Relaxed structures: Fe3Al

In Fe3Al, one Fe atom in 24 (next to 4 Al and 4 Fe) was replaced by V or Nb. All runs used one cell of 32 atoms, in which the atoms and the lattice relaxed.

V substituting for Fe (next to 4 Al and 4 Fe) in Fe3Al (Fm-3m), 1 in 24, spin-polarized, relaxed in PBEsol (doubtful):
{"group": "F-43m", "cell": {"a": 11.336}, "sites": [["Al", "16e", 0.1245, 0.1245, 0.3755], ["Al", "16e", 0.1292, 0.1292, 0.8708], ["Fe", "4b", 0, 0, 0.5], ["Fe", "4c", 0.25, 0.25, 0.25], ["Fe", "4d", 0.25, 0.25, 0.75], ["Fe", "16e", 0.1245, 0.1245, 0.1245], ["Fe", "16e", 0.1247, 0.1247, 0.6247], ["Fe", "24f", 0, 0, 0.2488], ["Fe", "24g", 0.0018, 0.25, 0.25], ["V", "4a", 0, 0, 0]]}

Nb substituting for Fe (next to 4 Al and 4 Fe) in Fe3Al (Fm-3m), 1 in 24, spin-polarized, relaxed in PBEsol:
{"group": "F-43m", "cell": {"a": 11.395}, "sites": [["Al", "16e", 0.1242, 0.1242, 0.3758], ["Al", "16e", 0.1321, 0.1321, 0.8679], ["Fe", "4b", 0, 0, 0.5], ["Fe", "4c", 0.25, 0.25, 0.25], ["Fe", "4d", 0.25, 0.25, 0.75], ["Fe", "16e", 0.1245, 0.1245, 0.6245], ["Fe", "16e", 0.1277, 0.1277, 0.1277], ["Fe", "24f", 0, 0, 0.2488], ["Fe", "24g", 0.0022, 0.25, 0.25], ["Nb", "4a", 0, 0, 0]]}
